Relaxed structures: TaWSSe3

One point defect at a time was put into TaWSSe3: Se vacancy (site 1 of 3); S-on-W antisite; Se interstitial. The perfect cell has 24 atoms. Its lattice was held, and the atoms relaxed.

A neutral Se vacancy (site 1 of 3) in TaWSSe3 (P3m1), 24-atom cell, relaxed in PBE+D3(BJ) (VASP):
{"group": "P3m1", "cell": {"a": 6.637, "c": 12.546}, "sites": [["S", "1c", "2/3", "1/3", 0.1231], ["S", "3d", 0.1665, 0.3329, 0.1232], ["Se", "1a", 0, 0, 0.6048], ["Se", "1c", "2/3", "1/3", 0.3773], ["Se", "3d", 0.0025, 0.5013, 0.8877], ["Se", "3d", 0.0056, 0.5028, 0.6194], ["Se", "3d", 0.167, 0.334, 0.3772], ["Ta", "1c", "2/3", "1/3", 0.7518], ["Ta", "3d", 0.1554, 0.3107, 0.7532], ["W", "1a", 0, 0, 0.2432], ["W", "3d", 0.5, 0, 0.2428]]}

A neutral S-on-W antisite in TaWSSe3 (P3m1), 24-atom cell, relaxed in PBE+D3(BJ) (VASP):
{"group": "P3m1", "cell": {"a": 6.637, "c": 12.546}, "sites": [["S", "1a", 0, 0, 0.2965], ["S", "1c", "2/3", "1/3", 0.119], ["S", "3d", 0.1687, 0.3373, 0.1208], ["Se", "1a", 0, 0, 0.6137], ["Se", "1a", 0, 0, 0.8861], ["Se", "1c", "2/3", "1/3", 0.3661], ["Se", "3d", 0.0004, 0.5002, 0.8886], ["Se", "3d", 0.1799, 0.3599, 0.3817], ["Se", "3d", 0.5008, 0.0016, 0.6139], ["Ta", "1c", "2/3", "1/3", 0.7523], ["Ta", "3d", 0.1676, 0.3352, 0.7504], ["W", "3d", 0.0123, 0.5061, 0.2334]]}

A neutral Se interstitial in TaWSSe3 (P3m1), 24-atom cell, relaxed in PBE+D3(BJ) (VASP):
{"group": "P3m1", "cell": {"a": 6.637, "c": 12.546}, "sites": [["S", "1b", "1/3", "2/3", 0.102], ["S", "3d", 0.3348, 0.1674, 0.1037], ["Se", "1a", 0, 0, 0.6142], ["Se", "1a", 0, 0, 0.906], ["Se", "1b", "1/3", "2/3", 0.3574], ["Se", "1c", "2/3", "1/3", 0.537], ["Se", "3d", 0.0434, 0.5217, 0.6239], ["Se", "3d", 0.3283, 0.1642, 0.355], ["Se", "3d", 0.502, 0.004, 0.8935], ["Ta", "1c", "2/3", "1/3", 0.7559], ["Ta", "3d", 0.1566, 0.3131, 0.7626], ["W", "1c", "2/3", "1/3", 0.2233], ["W", "3d", 0.1676, 0.3353, 0.2218]]}
